Relaxed structures: TaWTe8

In TaWTe8, every Te atom was replaced by S or Se. Each began in the structure of TaWTe8, and the atoms and the lattice relaxed within its symmetry.

TaWTe8 (P422), unstable to distortion according to a learned potential, relaxed in PBE:
{"group": "P422", "cell": {"a": 6.64, "c": 6.882}, "sites": [["Ta", "1b", 0, 0, 0.5], ["Te", "8p", 0.1396, 0.3168, 0.2446], ["W", "1a", 0, 0, 0]]}
